Relaxed structures: CdZn3O4

One point defect at a time was put into CdZn3O4: Zn vacancy (site 1 of 3); Cd vacancy. The perfect cell has 32 atoms. Its lattice was held, and the atoms relaxed.

A neutral Zn vacancy (site 1 of 3) in CdZn3O4 (P3m1), 32-atom cell, spin-polarized, relaxed in PBE (VASP):
{"group": "P3m1", "cell": {"a": 6.713, "c": 11.047}, "sites": [["Cd", "1b", "1/3", "2/3", 0.0074], ["Cd", "3d", 0.33, 0.165, 0.0078], ["O", "1a", 0, 0, 0.4666], ["O", "1a", 0, 0, 0.9135], ["O", "1b", "1/3", "2/3", 0.2103], ["O", "1b", "1/3", "2/3", 0.6817], ["O", "3d", 0.3362, 0.1681, 0.6824], ["O", "3d", 0.3651, 0.1825, 0.2027], ["O", "3d", 0.5, 0.0001, 0.9165], ["O", "3d", 0.5, 0.0001, 0.4458], ["Zn", "1a", 0, 0, 0.7331], ["Zn", "1b", "1/3", "2/3", 0.4999], ["Zn", "3d", 0.0001, 0.5, 0.738], ["Zn", "3d", 0.3308, 0.1654, 0.4982], ["Zn", "3d", 0.5006, 0.0012, 0.2639]]}

A neutral Cd vacancy in CdZn3O4 (P3m1), 32-atom cell, spin-polarized, relaxed in PBE (VASP):
{"group": "P3m1", "cell": {"a": 6.713, "c": 11.047}, "sites": [["Cd", "3d", 0.0008, 0.5004, 0.0051], ["O", "1a", 0, 0, 0.2286], ["O", "1a", 0, 0, 0.6782], ["O", "1c", "2/3", "1/3", 0.4451], ["O", "1c", "2/3", "1/3", 0.9168], ["O", "3d", 0.0006, 0.5003, 0.2079], ["O", "3d", 0.1683, 0.3366, 0.4462], ["O", "3d", 0.1683, 0.3367, 0.9149], ["O", "3d", 0.5001, 0.0001, 0.6818], ["Zn", "1a", 0, 0, 0.495], ["Zn", "1c", "2/3", "1/3", 0.263], ["Zn", "1c", "2/3", "1/3", 0.7379], ["Zn", "3d", 0.0006, 0.5003, 0.5006], ["Zn", "3d", 0.1648, 0.3296, 0.2617], ["Zn", "3d", 0.1648, 0.3296, 0.7393]]}
